Relaxed structures: W3VS7Se

One point defect at a time was put into W3VS7Se: S vacancy (site 1 of 7); S vacancy (site 4 of 7); V-on-W antisite (next to 4 S and 2 Se). The perfect cell has 24 atoms. Its lattice was held, and the atoms relaxed.

A neutral S vacancy (site 1 of 7) in W3VS7Se (Pm), 24-atom cell, spin-polarized, relaxed in r2SCAN+D3(BJ):
23
Lattice="0 6.3732 0 -5.5214 -3.1866 -0.0065 0.0158 -3.1866 12.2881" pbc="T T T"
S -3.661 -1.599 1.509
S -3.661 1.599 1.509
S -0.902 3.187 1.529
S -0.847 0 1.675
V -4.49 -3.187 3.004
W -1.876 -1.601 3.041
V -4.58 0 3.023
W -1.876 1.601 3.041
S -3.721 -1.573 4.534
S -3.721 1.573 4.534
S -0.9 3.187 4.553
Se -4.601 -3.187 7.549
Se -4.595 0 7.549
S -1.835 -1.591 7.717
S -1.835 1.591 7.717
W -3.664 -1.593 9.266
W -0.932 0 9.274
W -3.664 1.593 9.266
W -0.93 3.187 9.267
S -4.601 -3.187 10.796
S -1.836 -1.597 10.83
S -4.603 0 10.796
S -1.836 1.597 10.83

A neutral S vacancy (site 1 of 7) in W3VS7Se (Pm), 24-atom cell, spin-polarized, relaxed in rVV10:
23
Lattice="0 6.4672 0 -5.6041 -3.2336 -0.0081 0.0194 -3.2336 12.3884" pbc="T T T"
S -3.71 -1.622 1.518
S -3.71 1.622 1.518
S -0.913 3.234 1.536
S -0.847 0 1.682
V -4.558 -3.234 3.022
V -4.654 0 3.043
W -1.895 -1.617 3.069
W -1.895 1.617 3.069
S -3.776 -1.603 4.573
S -3.776 1.603 4.573
S -0.913 3.234 4.6
Se -4.669 -3.234 7.589
Se -4.663 0 7.59
S -1.863 -1.615 7.771
S -1.863 1.615 7.771
W -3.719 -1.617 9.344
W -3.719 1.617 9.344
W -0.944 3.234 9.345
W -0.946 0 9.352
S -4.671 -3.234 10.894
S -1.864 -1.621 10.931
S -4.673 0 10.895
S -1.864 1.621 10.931

A neutral S vacancy (site 4 of 7) in W3VS7Se (Pm), 24-atom cell, relaxed in r2SCAN+D3(BJ):
23
Lattice="0 6.3732 0 -5.5214 -3.1866 -0.0065 0.0158 -3.1866 12.2881" pbc="T T T"
S -3.731 -1.593 1.549
S -0.901 0 1.543
S -0.901 3.186 1.543
S -3.729 1.593 1.55
V -4.59 -3.188 3.039
W -1.877 -1.593 3.043
V -4.59 0.001 3.039
W -1.876 1.593 3.044
S -3.734 -1.593 4.534
S -3.731 1.593 4.538
S -0.908 0 4.554
S -0.908 3.187 4.554
Se -4.563 -3.193 7.556
Se -4.563 0.006 7.556
S -1.817 1.593 7.728
W -3.575 -1.593 9.266
W -0.931 -0.045 9.274
W -3.638 1.593 9.267
W -0.931 3.231 9.274
S -4.587 -3.156 10.778
S -4.587 -0.031 10.778
S -1.775 1.593 10.813
S -1.807 -1.593 10.852

A neutral S vacancy (site 4 of 7) in W3VS7Se (Pm), 24-atom cell, relaxed in rVV10:
23
Lattice="0 6.4672 0 -5.6041 -3.2336 -0.0081 0.0194 -3.2336 12.3884" pbc="T T T"
S -0.915 0 1.543
S -0.915 3.233 1.543
S -3.785 -1.617 1.553
S -3.783 1.617 1.555
V -4.663 -3.234 3.063
W -1.902 -1.617 3.068
V -4.663 0 3.063
W -1.9 1.617 3.069
S -3.789 -1.617 4.579
S -0.922 0 4.605
S -3.786 1.617 4.582
S -0.922 3.234 4.605
Se -4.628 -3.239 7.595
Se -4.628 0.006 7.595
S -1.84 1.617 7.78
W -3.62 -1.617 9.341
W -0.945 -0.049 9.349
W -3.689 1.617 9.342
W -0.945 3.282 9.349
S -4.653 -3.203 10.873
S -4.653 -0.03 10.873
S -1.799 1.617 10.911
S -1.83 -1.617 10.957

A neutral V-on-W antisite (next to 4 S and 2 Se) in W3VS7Se (Pm), 24-atom cell, relaxed in r2SCAN+D3(BJ):
24
Lattice="0 6.3732 0 -5.5214 -3.1866 -0.0065 0.0158 -3.1866 12.2881" pbc="T T T"
S -3.717 -1.593 1.547
S -0.888 0.002 1.539
S -3.717 1.593 1.549
S -0.888 3.185 1.539
V -4.576 -3.188 3.043
W -1.863 -1.593 3.042
V -4.576 0.001 3.043
W -1.865 1.593 3.045
S -3.718 -1.593 4.533
S -3.719 1.593 4.538
S -0.894 -0.001 4.553
S -0.894 3.187 4.553
Se -4.566 -3.159 7.585
Se -4.566 -0.028 7.585
S -1.821 1.593 7.727
S -1.853 -1.593 7.75
V -3.643 -1.593 9.265
W -0.919 -0.006 9.274
W -3.649 1.593 9.27
W -0.919 3.192 9.274
S -4.569 -3.155 10.75
S -4.569 -0.031 10.75
S -1.856 -1.593 10.795
S -1.821 1.593 10.827

A neutral V-on-W antisite (next to 4 S and 2 Se) in W3VS7Se (Pm), 24-atom cell, relaxed in rVV10:
24
Lattice="0 6.4672 0 -5.6041 -3.2336 -0.0081 0.0194 -3.2336 12.3884" pbc="T T T"
S -3.771 -1.617 1.549
S -0.901 0.002 1.539
S -0.901 3.232 1.539
S -3.77 1.617 1.553
V -4.649 -3.234 3.067
W -1.887 -1.617 3.066
V -4.649 0 3.067
W -1.888 1.617 3.069
S -3.773 -1.617 4.577
S -0.909 -0.001 4.603
S -3.774 1.617 4.582
S -0.909 3.235 4.603
Se -4.631 -3.206 7.625
Se -4.631 -0.028 7.625
S -1.877 -1.617 7.804
S -1.845 1.617 7.781
V -3.694 -1.617 9.343
W -3.702 1.617 9.347
W -0.93 -0.007 9.352
W -0.93 3.24 9.352
S -4.635 -3.202 10.848
S -4.635 -0.032 10.848
S -1.881 -1.617 10.897
S -1.846 1.617 10.929
